Relaxed structures: Sb2S2Te

Sheets with different numbers of (0001) layers were taken from layered Sb2S2Te, stacked as in the bulk. Indices refer to the conventional cell of the ordered crystal (R-3m). Each sheet stands free in vacuum, and its atoms and in-plane lattice relaxed.

Sb2S2Te (R-3m), relaxed in HSE06+D3 (VASP):
{"group": "R-3m", "cell": {"a": 3.999, "c": 29.299}, "sites": [["S", "6c", 0, 0, 0.2165], ["Sb", "6c", 0, 0, 0.4048], ["Te", "3a", 0, 0, 0]]}

Sb2S2Te (R-3m), relaxed in r2SCAN+D4 (VASP):
{"group": "R-3m", "cell": {"a": 4.025, "c": 28.9}, "sites": [["S", "6c", 0, 0, 0.214], ["Sb", "6c", 0, 0, 0.406], ["Te", "3a", 0, 0, 0]]}

Sb2S2Te (R-3m), relaxed in PBEsol+D3 (SIESTA) (doubtful: it relaxed to a cell whose proportions differ from the given one's by over 8%):
{"group": "R-3m", "cell": {"a": 4.045, "c": 26.995}, "sites": [["S", "6c", 0, 0, 0.2053], ["Sb", "6c", 0, 0, 0.4104], ["Te", "3a", 0, 0, 0]]}

A sheet of Sb2S2Te (R-3m), 1 layer, relaxed in HSE06+D3 (VASP):
5
Lattice="3.9943 0 0 -1.9971 3.4591 0 0 0 19.9664" pbc="T T F"
S 1.997 1.153 6.548
Sb 0 2.306 7.884
Te 0 0 9.983
Sb 1.997 1.153 12.083
S 0 2.306 13.418

A sheet of Sb2S2Te (R-3m), 1 layer, relaxed in rev-vdW-DF2 (VASP):
5
Lattice="4.025 0 0 -2.0125 3.4858 0 0 0 19.9664" pbc="T T F"
S 2.013 1.162 6.483
Sb 0 2.324 7.858
Te 0 0 9.983
Sb 2.013 1.162 12.108
S 0 2.324 13.484

A sheet of Sb2S2Te (R-3m), 1 layer, relaxed in r2SCAN+D3(BJ) (VASP):
5
Lattice="4.0064 0 0 -2.0032 3.4696 0 0 0 19.9664" pbc="T T F"
S 2.003 1.157 6.519
Sb 0 2.313 7.878
Te 0 0 9.983
Sb 2.003 1.157 12.089
S 0 2.313 13.447

A sheet of Sb2S2Te (R-3m), 1 layer, relaxed in r2SCAN+D4 (VASP):
5
Lattice="4.0118 0 0 -2.0059 3.4743 0 0 0 19.9664" pbc="T T F"
S 2.006 1.158 6.521
Sb 0 2.316 7.877
Te 0 0 9.983
Sb 2.006 1.158 12.09
S 0 2.316 13.446

A sheet of Sb2S2Te (R-3m), 1 layer, relaxed in PBEsol+D3 (SIESTA):
5
Lattice="4.0057 0 0 -2.0028 3.469 0 0 0 19.9664" pbc="T T F"
S 2.003 1.156 6.491
Sb 0 2.313 7.885
Te 0 0 9.983
Sb 2.003 1.156 12.082
S 0 2.313 13.475

A sheet of Sb2S2Te (R-3m), 2 layers, relaxed in HSE06+D3 (VASP):
10
Lattice="3.9968 0 0 -1.9984 3.4613 0 0 0 29.4347" pbc="T T F"
S 1.998 1.154 6.401
Sb 0 2.308 7.734
Te 0 0 9.833
Sb 1.998 1.154 11.928
S 0 2.308 13.259
S 0 0 16.176
Sb 1.998 1.154 17.507
Te 0 2.308 19.602
Sb 0 0 21.701
S 1.998 1.154 23.034

A sheet of Sb2S2Te (R-3m), 2 layers, relaxed in rev-vdW-DF2 (VASP):
10
Lattice="4.0368 0 0 -2.0184 3.496 0 0 0 29.4347" pbc="T T F"
S 2.018 1.165 6.478
Sb 0 2.331 7.843
Te 0 0 9.968
Sb 2.018 1.165 12.084
S 0 2.331 13.466
S 0 0 15.969
Sb 2.018 1.165 17.35
Te 0 2.331 19.467
Sb 0 0 21.591
S 2.018 1.165 22.956

A sheet of Sb2S2Te (R-3m), 2 layers, relaxed in r2SCAN+D3(BJ) (VASP):
10
Lattice="4.0116 0 0 -2.0058 3.4742 0 0 0 29.4347" pbc="T T F"
S 2.006 1.158 6.457
Sb 0 2.316 7.81
Te 0 0 9.916
Sb 2.006 1.158 12.015
S 0 2.316 13.371
S 0 0 16.064
Sb 2.006 1.158 17.42
Te 0 2.316 19.519
Sb 0 0 21.625
S 2.006 1.158 22.977

A sheet of Sb2S2Te (R-3m), 2 layers, relaxed in r2SCAN+D4 (VASP):
10
Lattice="4.0168 0 0 -2.0084 3.4787 0 0 0 29.4347" pbc="T T F"
S 2.008 1.16 6.42
Sb 0 2.319 7.771
Te 0 0 9.877
Sb 2.008 1.16 11.979
S 0 2.319 13.334
S 0 0 16.1
Sb 2.008 1.16 17.455
Te 0 2.319 19.558
Sb 0 0 21.664
S 2.008 1.16 23.015

A sheet of Sb2S2Te (R-3m), 2 layers, relaxed in PBEsol+D3 (SIESTA):
10
Lattice="4.0234 0 0 -2.0117 3.4844 0 0 0 29.4347" pbc="T T F"
S 2.012 1.161 6.72
Sb 0 2.323 8.096
Te 0 0 10.197
Sb 2.012 1.161 12.279
S 0 2.323 13.673
S 0 0 15.761
Sb 2.012 1.161 17.155
Te 0 2.323 19.237
Sb 0 0 21.338
S 2.012 1.161 22.715

A sheet of Sb2S2Te (R-3m), 3 layers, relaxed in HSE06+D3 (VASP):
15
Lattice="3.9966 0 0 -1.9983 3.4612 0 0 0 38.903" pbc="T T F"
S 1.998 1.154 6.229
Sb 0 2.307 7.563
Te 0 0 9.662
Sb 1.998 1.154 11.757
S 0 2.307 13.089
S 0 0 16.026
Sb 1.998 1.154 17.357
Te 0 2.307 19.452
Sb 0 0 21.546
S 1.998 1.154 22.877
S 0 2.307 25.814
Sb 0 0 27.146
Te 1.998 1.154 29.241
Sb 0 2.307 31.34
S 0 0 32.674

A sheet of Sb2S2Te (R-3m), 3 layers, relaxed in rev-vdW-DF2 (VASP):
15
Lattice="4.0408 0 0 -2.0204 3.4994 0 0 0 38.903" pbc="T T F"
S 2.02 1.166 6.472
Sb 0 2.333 7.835
Te 0 0 9.958
Sb 2.02 1.166 12.073
S 0 2.333 13.452
S 0 0 15.959
Sb 2.02 1.166 17.333
Te 0 2.333 19.452
Sb 0 0 21.57
S 2.02 1.166 22.944
S 0 2.333 25.451
Sb 0 0 26.83
Te 2.02 1.166 28.945
Sb 0 2.333 31.068
S 0 0 32.431

A sheet of Sb2S2Te (R-3m), 3 layers, relaxed in r2SCAN+D3(BJ) (VASP):
15
Lattice="4.0143 0 0 -2.0071 3.4765 0 0 0 38.903" pbc="T T F"
S 2.007 1.159 6.433
Sb 0 2.318 7.784
Te 0 0 9.889
Sb 2.007 1.159 11.985
S 0 2.318 13.34
S 0 0 16.004
Sb 2.007 1.159 17.354
Te 0 2.318 19.452
Sb 0 0 21.549
S 2.007 1.159 22.899
S 0 2.318 25.563
Sb 0 0 26.918
Te 2.007 1.159 29.014
Sb 0 2.318 31.119
S 0 0 32.47

A sheet of Sb2S2Te (R-3m), 3 layers, relaxed in r2SCAN+D4 (VASP):
15
Lattice="4.0195 0 0 -2.0097 3.481 0 0 0 38.903" pbc="T T F"
S 2.01 1.16 6.337
Sb 0 2.321 7.686
Te 0 0 9.792
Sb 2.01 1.16 11.893
S 0 2.321 13.246
S 0 0 15.999
Sb 2.01 1.16 17.35
Te 0 2.321 19.452
Sb 0 0 21.554
S 2.01 1.16 22.904
S 0 2.321 25.657
Sb 0 0 27.01
Te 2.01 1.16 29.111
Sb 0 2.321 31.217
S 0 0 32.566
